Relaxed structures: Cu2NiSn

In Cu2NiSn, every Ni atom was replaced by Co or Au. Each began in the structure of Cu2NiSn, and the atoms and the lattice relaxed within its symmetry.

Cu2NiSn (Fm-3m), unstable to distortion according to a learned potential, relaxed in r2SCAN (VASP):
{"group": "Fm-3m", "cell": {"a": 6.005}, "sites": [["Cu", "8c", 0.25, 0.25, 0.25], ["Ni", "4b", 0, 0, 0.5], ["Sn", "4a", 0, 0, 0]]}

Cu2CoSn (Fm-3m), spin-polarized, unstable to distortion according to a learned potential, relaxed in r2SCAN (VASP):
{"group": "Fm-3m", "cell": {"a": 6.022}, "sites": [["Co", "4b", 0, 0, 0.5], ["Cu", "8c", 0.25, 0.25, 0.25], ["Sn", "4a", 0, 0, 0]]}

Cu2AuSn (Fm-3m), unstable to distortion according to a learned potential, relaxed in r2SCAN (VASP):
{"group": "Fm-3m", "cell": {"a": 6.313}, "sites": [["Au", "4b", 0, 0, 0.5], ["Cu", "8c", 0.25, 0.25, 0.25], ["Sn", "4a", 0, 0, 0]]}

Cu2AuSn (Fm-3m), unstable to distortion according to a learned potential, relaxed in PBEsol (GPAW):
{"group": "Fm-3m", "cell": {"a": 6.28}, "sites": [["Au", "4b", 0, 0, 0.5], ["Cu", "8c", 0.25, 0.25, 0.25], ["Sn", "4a", 0, 0, 0]]}

Cu2AuSn (Fm-3m), held on the lattice of Cu2NiSn, relaxed in r2SCAN (VASP):
{"group": "Fm-3m", "cell": {"a": 6.005}, "sites": [["Au", "4b", 0, 0, 0.5], ["Cu", "8c", 0.25, 0.25, 0.25], ["Sn", "4a", 0, 0, 0]]}

Cu2AuSn (Fm-3m), held on the lattice of Cu2NiSn, relaxed in PBEsol (GPAW):
{"group": "Fm-3m", "cell": {"a": 5.978}, "sites": [["Au", "4b", 0, 0, 0.5], ["Cu", "8c", 0.25, 0.25, 0.25], ["Sn", "4a", 0, 0, 0]]}
